Monoclinic ScVAs2I2 from first principles

ScVAs2I2 was modelled from AlVAs2I2 (Cm; itself made from MoSe2 by substitution) by replacing Al by Sc.

VASP relaxed the cell in PBE+D3(BJ), with PBE PAW potentials (Sc_sv, V_sv, As, I), a 500 eV cutoff, Gaussian smearing of 0.1 eV.

Computing times, on virtual CPUs of a shared server
Method | k-points | One run
PBE+D3(BJ) (VASP) | 10×7×10 | 2.8 min on 12 CPUs
One run is the wall time to compute the 6-atom cell from scratch, at fixed geometry with those k-points, plus any analysis of its bands, orbitals and charges, which differs between methods.

The cell's proportions changed by 24% as it relaxed. The density of states is a broadened average over interpolated bands, and can be 20% or more from the value at the Fermi level itself. The formation energy's elemental references include the I2 molecule. The spins were started parallel, and another order may lie lower.

The crystal is monoclinic (Cm). Its primitive cell in POSCAR format:
ScVAs2I2
1.0
3.7631 0 0
0 2.897 5.8969
-1.8815 -7.7713 -0.8142
Sc V As I
1 1 2 2
Direct
0 0.3163 0
0.5 0.8551 0.9999
0.0935 0.7928 0.1869
0.9074 0.5576 0.8149
0.6466 0.3402 0.2932
0.3535 0.9716 0.7071

Property | PBE+D3(BJ)
Formation energy (eV/atom) | −0.647
Spin moment per atom (μB) | 0.33
Volume per atom (Å³) | 27.26
Density of states at E_F (states/eV per atom) | 0.32

It has no band gap in PBE+D3(BJ), and the states at the Fermi level are mainly V d and Sc d.